Relaxed structures: SnSeS

One point defect at a time was put into SnSeS: S-on-Se antisite; S vacancy. The perfect cell has 24 atoms. Its lattice was held, and the atoms relaxed.

SnSeS (Imma), relaxed in PBE (CP2K):
{"group": "Imma", "cell": {"a": 7.577, "b": 7.827, "c": 10.781}, "sites": [["S", "8h", 0, 0.0154, 0.7445], ["Se", "8i", 0.2442, 0.25, 0.0046], ["Sn", "4b", 0, 0, 0.5], ["Sn", "4d", 0.25, 0.25, 0.75]]}

A neutral S-on-Se antisite in SnSeS (Imma), 24-atom cell, relaxed in r2SCAN (VASP):
24
Lattice="-5.2833 5.2833 0 -5.4382 -5.4382 0 0 0 10.6243" pbc="T T T"
Sn -6.72 -1.415 1.325
S -6.625 1.187 1.278
Sn -4.023 1.282 1.325
Se -1.306 1.306 1.285
Se -4 4 1.277
Se -4.012 -1.426 1.388
S -6.822 -1.501 3.909
S -3.937 1.384 3.909
Sn -1.332 1.332 3.98
Sn -3.978 3.978 3.978
S -4.174 -4.153 4.054
S -1.285 -1.264 4.054
Se -4.067 -1.371 6.61
Sn -9.36 1.205 6.646
Se -6.655 1.216 6.6
Sn -6.643 3.921 6.646
Se -1.35 1.35 6.69
Se -3.937 3.937 6.685
S -9.262 1.286 9.247
S -6.724 3.824 9.247
Sn -4.031 -1.407 9.313
Sn -6.671 1.233 9.314
S -6.63 -1.356 9.365
S -4.082 1.191 9.365

A neutral S-on-Se antisite in SnSeS (Imma), 24-atom cell, relaxed in PBEsol (VASP):
24
Lattice="-5.2293 5.2293 0 -5.3978 -5.3978 0 0 0 10.5333" pbc="T T T"
Se -3.978 3.978 1.247
Sn -6.663 -1.414 1.313
S -6.578 1.18 1.279
Sn -3.984 1.265 1.313
Se -1.273 1.273 1.257
Se -3.96 -1.437 1.395
S -6.752 -1.481 3.893
Sn -1.32 1.32 3.949
S -3.917 1.354 3.893
Sn -3.939 3.939 3.944
S -4.132 -4.106 4.005
S -1.292 -1.266 4.005
Se -4.052 -1.346 6.535
Se -6.575 1.178 6.523
Sn -9.276 1.181 6.59
Sn -6.579 3.878 6.59
Se -3.878 3.878 6.647
Se -1.356 1.356 6.653
Sn -3.998 -1.4 9.234
S -9.192 1.246 9.184
Sn -6.609 1.211 9.23
S -6.644 3.795 9.184
S -6.586 -1.37 9.268
S -4.028 1.188 9.268

A neutral S-on-Se antisite in SnSeS (Imma), 24-atom cell, relaxed in PBE (CP2K):
24
Lattice="-5.3579 5.3579 0 -5.5343 -5.5343 0 0 0 10.781" pbc="T T T"
Sn -6.829 -1.453 1.344
S -6.733 1.199 1.295
Sn -4.082 1.294 1.344
Se -1.319 1.319 1.305
Se -4.059 4.059 1.292
Se -4.076 -1.459 1.414
S -6.932 -1.531 3.976
S -4.003 1.398 3.976
Sn -1.353 1.353 4.043
Sn -4.037 4.037 4.034
S -4.248 -4.22 4.106
S -1.314 -1.287 4.106
Sn -4.149 -4.15 6.744
Se -4.137 -1.397 6.708
Sn -1.384 -1.385 6.744
Se -6.755 1.22 6.692
Se -1.374 1.374 6.795
Se -3.99 3.99 6.784
Sn -6.772 1.238 9.445
S -9.408 1.284 9.393
S -6.818 3.874 9.393
S -6.738 -1.395 9.494
Sn -4.095 -1.439 9.453
S -4.139 1.204 9.494

A neutral S vacancy in SnSeS (Imma), 24-atom cell, relaxed in r2SCAN (VASP):
23
Lattice="-5.2833 5.2833 0 -5.4382 -5.4382 0 0 0 10.6243" pbc="T T T"
Se -6.782 -4.039 1.044
Sn -6.828 -1.373 1.337
Sn -3.955 1.268 1.301
Se -4.097 4.001 1.339
Se -4.066 -1.419 1.386
Se -6.67 1.326 1.393
Sn -6.365 -4.019 3.874
S -6.99 -1.248 3.908
S -3.612 1.18 3.916
Sn -3.965 3.604 4.013
S -6.456 3.885 4.051
Se -4.173 -1.449 6.587
Sn -1.439 -1.346 6.595
Se -6.807 1.223 6.599
Se -3.961 3.952 6.69
Se -1.375 1.316 6.814
Sn -4.2 -4.113 7.002
S -1.51 -1.425 9.205
Sn -4.101 -1.356 9.328
S -4.118 1.219 9.304
Sn -6.675 1.295 9.326
S -4.015 -3.985 9.443
S -6.69 -1.278 9.363

A neutral S vacancy in SnSeS (Imma), 24-atom cell, relaxed in PBEsol (VASP):
23
Lattice="-5.2293 5.2293 0 -5.3978 -5.3978 0 0 0 10.5333" pbc="T T T"
Se -6.675 -4.036 1.034
Sn -6.744 -1.367 1.34
Sn -3.903 1.252 1.286
Se -4.054 3.991 1.326
Se -3.995 -1.437 1.386
Se -6.617 1.331 1.405
Sn -6.338 -4.013 3.865
S -6.893 -1.265 3.915
S -3.591 1.138 3.898
Sn -3.922 3.571 3.984
S -6.42 3.832 3.98
Se -4.173 -1.41 6.506
Sn -1.45 -1.336 6.526
Se -6.728 1.185 6.517
Se -3.921 3.887 6.648
Se -1.41 1.334 6.754
Sn -4.177 -4.076 6.92
S -1.489 -1.385 9.131
Sn -4.069 -1.35 9.242
S -4.057 1.224 9.206
Sn -6.618 1.28 9.244
S -6.647 -1.292 9.274
S -4.005 -3.967 9.371

A neutral S vacancy in SnSeS (Imma), 24-atom cell, relaxed in PBE (CP2K):
23
Lattice="-5.3579 5.3579 0 -5.5343 -5.5343 0 0 0 10.781" pbc="T T T"
Se -6.88 -4.109 1.045
Sn -4.002 1.29 1.304
Sn -6.928 -1.4 1.361
Se -4.114 -1.443 1.4
Se -6.766 1.344 1.418
Se -4.151 4.066 1.361
Sn -6.523 -4.106 3.939
S -7.101 -1.272 3.981
S -3.694 1.186 3.978
Sn -4.017 3.654 4.073
S -6.554 3.929 4.098
Se -4.248 -1.477 6.685
Sn -1.466 -1.38 6.69
Se -6.913 1.22 6.694
Se -4.015 3.987 6.796
Se -1.397 1.329 6.919
Sn -4.274 -4.195 7.119
S -1.533 -1.443 9.345
S -4.172 1.24 9.422
Sn -4.168 -1.379 9.46
S -6.801 -1.309 9.496
Sn -6.777 1.306 9.466
S -4.092 -4.056 9.597
